Relaxed structures: NbSnS2Se2

In NbSnS2Se2, every Nb atom was replaced by V or W. Each began in the structure of NbSnS2Se2, and the atoms and the lattice relaxed within its symmetry.

NbSnS2Se2 (P-3m1), relaxed in vdW-DF3-opt1 (Quantum ESPRESSO):
{"group": "P-3m1", "cell": {"a": 3.574, "c": 11.87}, "sites": [["Nb", "1a", 0, 0, 0], ["S", "2d", "1/3", "2/3", 0.6282], ["Se", "2d", "1/3", "2/3", 0.1359], ["Sn", "1b", 0, 0, 0.5]]}

NbSnS2Se2 (P-3m1), relaxed in LDA (VASP):
{"group": "P-3m1", "cell": {"a": 3.534, "c": 11.589}, "sites": [["Nb", "1a", 0, 0, 0], ["S", "2d", "1/3", "2/3", 0.6305], ["Se", "2d", "1/3", "2/3", 0.1385], ["Sn", "1b", 0, 0, 0.5]]}

NbSnS2Se2 (P-3m1), relaxed in vdW-DF2 (SIESTA):
{"group": "P-3m1", "cell": {"a": 3.778, "c": 12.314}, "sites": [["Nb", "1a", 0, 0, 0], ["S", "2d", "1/3", "2/3", 0.6266], ["Se", "2d", "1/3", "2/3", 0.1306], ["Sn", "1b", 0, 0, 0.5]]}

WSnS2Se2 (P-3m1), unstable to distortion according to a learned potential, relaxed in LDA (VASP):
{"group": "P-3m1", "cell": {"a": 3.483, "c": 11.692}, "sites": [["S", "2d", "1/3", "2/3", 0.6309], ["Se", "2d", "1/3", "2/3", 0.1346], ["Sn", "1b", 0, 0, 0.5], ["W", "1a", 0, 0, 0]]}

WSnS2Se2 (P-3m1), unstable to distortion according to a learned potential, relaxed in vdW-DF2 (SIESTA):
{"group": "P-3m1", "cell": {"a": 3.724, "c": 12.314}, "sites": [["S", "2d", "1/3", "2/3", 0.628], ["Se", "2d", "1/3", "2/3", 0.1282], ["Sn", "1b", 0, 0, 0.5], ["W", "1a", 0, 0, 0]]}

VSnS2Se2 (P-3m1), held on the lattice of NbSnS2Se2, spin-polarized, relaxed in rVV10 (our DFT code):
{"group": "P-3m1", "cell": {"a": 3.648, "c": 12.021}, "sites": [["S", "2d", "1/3", "2/3", 0.627], ["Se", "2d", "1/3", "2/3", 0.1231], ["Sn", "1b", 0, 0, 0.5], ["V", "1a", 0, 0, 0]]}

VSnS2Se2 (P-3m1), held on the lattice of NbSnS2Se2, spin-polarized, relaxed in LDA (VASP):
{"group": "P-3m1", "cell": {"a": 3.534, "c": 11.588}, "sites": [["S", "2d", "1/3", "2/3", 0.6305], ["Se", "2d", "1/3", "2/3", 0.1252], ["Sn", "1b", 0, 0, 0.5], ["V", "1a", 0, 0, 0]]}
